Relaxed structures: Zr2InAl

The amount of Cd in Zr2InAl was varied, by putting it in place of one In atom in cells of 36 and 20 atoms. In each cell the atoms and the lattice relaxed.

Cd substituting for In in Zr2InAl (I-4m2), 11.1% Cd, relaxed in r2SCAN:
{"group": "I-4m2", "cell": {"a": 12.505, "c": 9.688}, "sites": [["Al", "2a", 0, 0, 0], ["Al", "8g", 0.1666, 0.1666, 0.5], ["Al", "8i", 0, 0.334, 0.0023], ["Cd", "2c", 0, 0.5, 0.25], ["In", "8h", 0.1668, 0.3332, 0.75], ["In", "8i", 0, 0.1667, 0.2501], ["Zr", "2b", 0, 0, 0.5], ["Zr", "2d", 0, 0.5, 0.75], ["Zr", "8g", 0.1668, 0.1668, 0], ["Zr", "8h", 0.1667, 0.3333, 0.25], ["Zr", "8i", 0, 0.167, 0.7498], ["Zr", "8i", 0, 0.3328, 0.5001]]}

Cd substituting for In in Zr2InAl (I-4m2), 11.1% Cd, relaxed in PBEsol:
{"group": "I-4m2", "cell": {"a": 12.417, "c": 9.542}, "sites": [["Al", "2a", 0, 0, 0], ["Al", "8g", 0.1667, 0.1667, 0.5], ["Al", "8i", 0, 0.3341, 0.0022], ["Cd", "2c", 0, 0.5, 0.25], ["In", "8h", 0.1668, 0.3332, 0.75], ["In", "8i", 0, 0.1666, 0.2501], ["Zr", "2b", 0, 0, 0.5], ["Zr", "2d", 0, 0.5, 0.75], ["Zr", "8g", 0.1668, 0.1668, 0], ["Zr", "8h", 0.1666, 0.3334, 0.25], ["Zr", "8i", 0, 0.1671, 0.7499], ["Zr", "8i", 0, 0.3328, 0.5]]}

Cd substituting for In in Zr2InAl (I-4m2), 11.1% Cd, relaxed in r2SCAN+D3(BJ):
{"group": "I-4m2", "cell": {"a": 12.445, "c": 9.623}, "sites": [["Al", "2a", 0, 0, 0], ["Al", "8g", 0.1666, 0.1666, 0.5], ["Al", "8i", 0, 0.334, 0.0022], ["Cd", "2c", 0, 0.5, 0.25], ["In", "8h", 0.1668, 0.3332, 0.75], ["In", "8i", 0, 0.1667, 0.2501], ["Zr", "2b", 0, 0, 0.5], ["Zr", "2d", 0, 0.5, 0.75], ["Zr", "8g", 0.1668, 0.1668, 0], ["Zr", "8h", 0.1667, 0.3333, 0.25], ["Zr", "8i", 0, 0.167, 0.7498], ["Zr", "8i", 0, 0.3328, 0.5001]]}

Cd substituting for In in Zr2InAl (I-4m2), 11.1% Cd, relaxed in HSE06:
{"group": "I-4m2", "cell": {"a": 12.466, "c": 9.721}, "sites": [["Al", "2a", 0, 0, 0], ["Al", "8g", 0.1666, 0.1666, 0.5], ["Al", "8i", 0, 0.3342, 0.0023], ["Cd", "2c", 0, 0.5, 0.25], ["In", "8h", 0.1667, 0.3333, 0.75], ["In", "8i", 0, 0.1668, 0.2502], ["Zr", "2b", 0, 0, 0.5], ["Zr", "2d", 0, 0.5, 0.75], ["Zr", "8g", 0.1668, 0.1668, 0], ["Zr", "8h", 0.1669, 0.3331, 0.25], ["Zr", "8i", 0, 0.1669, 0.7498], ["Zr", "8i", 0, 0.3326, 0.5003]]}

Cd substituting for In in Zr2InAl (I-4m2), 11.1% Cd, relaxed in HISS:
{"group": "I-4m2", "cell": {"a": 12.439, "c": 9.734}, "sites": [["Al", "2b", 0, 0, 0.5], ["Al", "8g", 0.1666, 0.1666, 0], ["Al", "8i", 0, 0.3341, 0.5023], ["Cd", "2d", 0, 0.5, 0.75], ["In", "8h", 0.1667, 0.3333, 0.25], ["In", "8i", 0, 0.1669, 0.7502], ["Zr", "2a", 0, 0, 0], ["Zr", "2c", 0, 0.5, 0.25], ["Zr", "8g", 0.1668, 0.1668, 0.5], ["Zr", "8h", 0.1669, 0.3331, 0.75], ["Zr", "8i", 0, 0.1669, 0.2498], ["Zr", "8i", 0, 0.3326, 0.0003]]}

Cd substituting for In in Zr2InAl (I-4m2), 20% Cd, relaxed in r2SCAN:
{"group": "I-4", "cell": {"a": 9.321, "c": 9.674}, "sites": [["Al", "2d", 0, 0.5, 0.75], ["Al", "8g", 0.0994, 0.8009, 0.2476], ["Cd", "2a", 0, 0, 0], ["In", "8g", 0.1002, 0.3004, 0.5004], ["Zr", "2b", 0, 0, 0.5], ["Zr", "2c", 0, 0.5, 0.25], ["Zr", "8g", 0.1006, 0.7994, 0.7498], ["Zr", "8g", 0.1006, 0.3004, 0.9998]]}

Cd substituting for In in Zr2InAl (I-4m2), 20% Cd, relaxed in PBEsol:
{"group": "I-4", "cell": {"a": 9.256, "c": 9.523}, "sites": [["Al", "2d", 0, 0.5, 0.75], ["Al", "8g", 0.0994, 0.801, 0.2477], ["Cd", "2a", 0, 0, 0], ["In", "8g", 0.1, 0.3004, 0.5003], ["Zr", "2b", 0, 0, 0.5], ["Zr", "2c", 0, 0.5, 0.25], ["Zr", "8g", 0.1006, 0.7993, 0.7499], ["Zr", "8g", 0.1006, 0.3001, 0.9998]]}

Cd substituting for In in Zr2InAl (I-4m2), 20% Cd, relaxed in r2SCAN+D3(BJ):
{"group": "I-4", "cell": {"a": 9.276, "c": 9.606}, "sites": [["Al", "2d", 0, 0.5, 0.75], ["Al", "8g", 0.0994, 0.8009, 0.2477], ["Cd", "2a", 0, 0, 0], ["In", "8g", 0.1001, 0.3005, 0.5003], ["Zr", "2b", 0, 0, 0.5], ["Zr", "2c", 0, 0.5, 0.25], ["Zr", "8g", 0.1005, 0.7994, 0.7498], ["Zr", "8g", 0.1006, 0.3002, 0.9998]]}

Cd substituting for In in Zr2InAl (I-4m2), 20% Cd, relaxed in HSE06:
{"group": "I-4", "cell": {"a": 9.289, "c": 9.724}, "sites": [["Al", "2d", 0, 0.5, 0.75], ["Al", "8g", 0.0993, 0.8011, 0.2475], ["Cd", "2a", 0, 0, 0], ["In", "8g", 0.1005, 0.3003, 0.5004], ["Zr", "2b", 0, 0, 0.5], ["Zr", "2c", 0, 0.5, 0.25], ["Zr", "8g", 0.1007, 0.3008, 0.9999], ["Zr", "8g", 0.1007, 0.7991, 0.7496]]}

Cd substituting for In in Zr2InAl (I-4m2), 20% Cd, relaxed in HISS:
{"group": "I-4", "cell": {"a": 9.268, "c": 9.74}, "sites": [["Al", "2d", 0, 0.5, 0.75], ["Al", "8g", 0.0992, 0.8012, 0.2473], ["Cd", "2a", 0, 0, 0], ["In", "8g", 0.1005, 0.3003, 0.5004], ["Zr", "2b", 0, 0, 0.5], ["Zr", "2c", 0, 0.5, 0.25], ["Zr", "8g", 0.1007, 0.3008, 0.9999], ["Zr", "8g", 0.1008, 0.799, 0.7495]]}
